Relaxed structures: Sc2InN3

One point defect at a time was put into Sc2InN3: N vacancy (next to 2 In and 4 Sc); In vacancy. The perfect cell has 36 atoms. Its lattice was held, and the atoms relaxed.

Sc2InN3 (C2/m), relaxed in PBEsol (VASP):
{"group": "C2/m", "cell": {"a": 10.56, "b": 3.221, "c": 9.077, "beta": 115.04}, "sites": [["In", "4i", 0.1643, 0.5, 0.3296], ["N", "4i", 0.0091, 0, 0.7547], ["N", "4i", 0.1615, 0.5, 0.5844], ["N", "4i", 0.1642, 0.5, 0.075], ["Sc", "2a", 0, 0, 0], ["Sc", "2c", 0, 0, 0.5], ["Sc", "4i", 0.1672, 0.5, 0.8349]]}

A neutral N vacancy (next to 2 In and 4 Sc) in Sc2InN3 (C2/m), 36-atom cell, relaxed in PBEsol (VASP):
35
Lattice="-5.28 -4.8317 0.0004 -5.28 4.8317 0.0004 3.8406 0 -8.2245" pbc="T T T"
Sc -1.433 -1.613 -8.221
Sc -1.433 1.613 -8.221
Sc 3.774 0 -8.116
N 0.004 -3.232 -7.633
N -0.002 0 -7.606
N 0.004 3.232 -7.633
Sc 1.398 -1.629 -6.87
Sc -3.862 0 -6.909
Sc 1.398 1.629 -6.87
N -2.471 -1.622 -6.204
N 2.807 0 -6.204
N -2.471 1.622 -6.204
In -0.959 -3.2 -5.49
In -1.001 0 -5.524
In -0.959 3.2 -5.49
N -4.737 -3.242 -4.811
N -4.767 0 -4.814
N -4.737 3.242 -4.811
Sc 1.966 0 -4.237
Sc -3.355 -1.601 -4.112
Sc -3.355 1.601 -4.112
N -1.996 -3.224 -3.398
N -2.02 0 -3.433
N -1.996 3.224 -3.398
In -5.676 -3.312 -2.684
In -5.762 0 -2.708
In -5.676 3.312 -2.684
N -4.255 -1.623 -2.025
N -4.255 1.623 -2.025
Sc -2.789 -3.118 -1.339
Sc -2.896 0 -1.349
Sc -2.789 3.118 -1.339
N -1.462 -1.594 -0.617
N -6.764 0 -0.644
N -1.462 1.594 -0.617

A neutral In vacancy in Sc2InN3 (C2/m), 36-atom cell, spin-polarized, relaxed in PBEsol (VASP):
35
Lattice="-5.28 -4.8317 0.0004 -5.28 4.8317 0.0004 3.8406 0 -8.2245" pbc="T T T"
N 0.014 -3.223 -7.607
N 0.015 0 -7.608
N 0.014 3.223 -7.607
Sc -3.837 -3.21 -6.863
Sc -3.835 0 -6.867
Sc -3.837 3.21 -6.863
N -2.472 -1.617 -6.219
N 2.796 0 -6.212
N -2.472 1.617 -6.219
In -0.994 0 -5.495
In -6.266 -1.583 -5.447
In -6.266 1.583 -5.447
N -4.712 0 -4.902
N -4.769 -3.218 -4.809
N -4.769 3.218 -4.809
Sc -3.448 -1.572 -4.06
Sc -8.59 0 -4.07
Sc -3.448 1.572 -4.06
N -2.079 -3.154 -3.453
N -2.079 3.154 -3.453
N -1.988 0 -3.407
In -5.755 -3.138 -2.71
In -5.755 3.138 -2.71
N -4.165 -1.663 -1.974
N -9.519 0 -2.019
N -4.165 1.663 -1.974
Sc -8.089 -1.574 -1.4
Sc -2.912 0 -1.397
Sc -8.089 1.574 -1.4
N -6.701 -3.212 -0.613
N -6.717 0 -0.557
N -6.701 3.212 -0.613
Sc -5.252 -1.593 -0.056
Sc -5.252 1.593 -0.056
Sc -10.546 0 -0.024
